Relaxed structures: RbK2P

In RbK2P, every Rb atom was replaced by Na or Cs. Each began in the structure of RbK2P, and the atoms and the lattice relaxed within its symmetry.

RbK2P (Fm-3m), relaxed in PBEsol+D3(BJ)-ATM (our DFT code):
{"group": "Fm-3m", "cell": {"a": 7.728}, "sites": [["K", "8c", 0.25, 0.25, 0.25], ["P", "4b", 0, 0, 0.5], ["Rb", "4a", 0, 0, 0]]}

RbK2P (Fm-3m), relaxed in BEEF-vdW (VASP):
{"group": "Fm-3m", "cell": {"a": 8.21}, "sites": [["K", "8c", 0.25, 0.25, 0.25], ["P", "4b", 0, 0, 0.5], ["Rb", "4a", 0, 0, 0]]}

RbK2P (Fm-3m), relaxed in LDA (CP2K):
{"group": "Fm-3m", "cell": {"a": 7.759}, "sites": [["K", "8c", 0.25, 0.25, 0.25], ["P", "4b", 0, 0, 0.5], ["Rb", "4a", 0, 0, 0]]}

NaK2P (Fm-3m), unstable to distortion according to a learned potential, relaxed in PBEsol (VASP):
{"group": "Fm-3m", "cell": {"a": 7.742}, "sites": [["K", "8c", 0.25, 0.25, 0.25], ["Na", "4a", 0, 0, 0], ["P", "4b", 0, 0, 0.5]]}

NaK2P (Fm-3m), unstable to distortion according to a learned potential, relaxed in BEEF-vdW (VASP):
{"group": "Fm-3m", "cell": {"a": 7.954}, "sites": [["K", "8c", 0.25, 0.25, 0.25], ["Na", "4a", 0, 0, 0], ["P", "4b", 0, 0, 0.5]]}

NaK2P (Fm-3m), unstable to distortion according to a learned potential, relaxed in r2SCAN+D3(BJ) (GPAW):
{"group": "Fm-3m", "cell": {"a": 7.673}, "sites": [["K", "8c", 0.25, 0.25, 0.25], ["Na", "4a", 0, 0, 0], ["P", "4b", 0, 0, 0.5]]}

NaK2P (Fm-3m), unstable to distortion according to a learned potential, relaxed in LDA (CP2K):
{"group": "Fm-3m", "cell": {"a": 7.577}, "sites": [["K", "8c", 0.25, 0.25, 0.25], ["Na", "4a", 0, 0, 0], ["P", "4b", 0, 0, 0.5]]}

CsK2P (Fm-3m), unstable to distortion according to a learned potential, relaxed in PBEsol+D3(BJ)-ATM (our DFT code):
{"group": "Fm-3m", "cell": {"a": 7.841}, "sites": [["Cs", "4a", 0, 0, 0], ["K", "8c", 0.25, 0.25, 0.25], ["P", "4b", 0, 0, 0.5]]}

CsK2P (Fm-3m), unstable to distortion according to a learned potential, relaxed in BEEF-vdW (VASP):
{"group": "Fm-3m", "cell": {"a": 8.342}, "sites": [["Cs", "4a", 0, 0, 0], ["K", "8c", 0.25, 0.25, 0.25], ["P", "4b", 0, 0, 0.5]]}

CsK2P (Fm-3m), unstable to distortion according to a learned potential, relaxed in r2SCAN+D3(BJ) (GPAW):
{"group": "Fm-3m", "cell": {"a": 8.022}, "sites": [["Cs", "4a", 0, 0, 0], ["K", "8c", 0.25, 0.25, 0.25], ["P", "4b", 0, 0, 0.5]]}

CsK2P (Fm-3m), unstable to distortion according to a learned potential, relaxed in LDA (CP2K):
{"group": "Fm-3m", "cell": {"a": 7.879}, "sites": [["Cs", "4a", 0, 0, 0], ["K", "8c", 0.25, 0.25, 0.25], ["P", "4b", 0, 0, 0.5]]}

CsK2P (Fm-3m), held on the lattice of RbK2P, relaxed in r2SCAN (our DFT code):
{"group": "Fm-3m", "cell": {"a": 7.987}, "sites": [["Cs", "4a", 0, 0, 0], ["K", "8c", 0.25, 0.25, 0.25], ["P", "4b", 0, 0, 0.5]]}

CsK2P (Fm-3m), held on the lattice of RbK2P, relaxed in PBEsol (VASP):
{"group": "Fm-3m", "cell": {"a": 7.941}, "sites": [["Cs", "4a", 0, 0, 0], ["K", "8c", 0.25, 0.25, 0.25], ["P", "4b", 0, 0, 0.5]]}

CsK2P (Fm-3m), held on the lattice of RbK2P, relaxed in BEEF-vdW (VASP):
{"group": "Fm-3m", "cell": {"a": 8.21}, "sites": [["Cs", "4a", 0, 0, 0], ["K", "8c", 0.25, 0.25, 0.25], ["P", "4b", 0, 0, 0.5]]}

CsK2P (Fm-3m), held on the lattice of RbK2P, relaxed in r2SCAN+D3(BJ) (GPAW):
{"group": "Fm-3m", "cell": {"a": 7.876}, "sites": [["Cs", "4a", 0, 0, 0], ["K", "8c", 0.25, 0.25, 0.25], ["P", "4b", 0, 0, 0.5]]}

CsK2P (Fm-3m), held on the lattice of RbK2P, relaxed in LDA (CP2K):
{"group": "Fm-3m", "cell": {"a": 7.759}, "sites": [["Cs", "4a", 0, 0, 0], ["K", "8c", 0.25, 0.25, 0.25], ["P", "4b", 0, 0, 0.5]]}
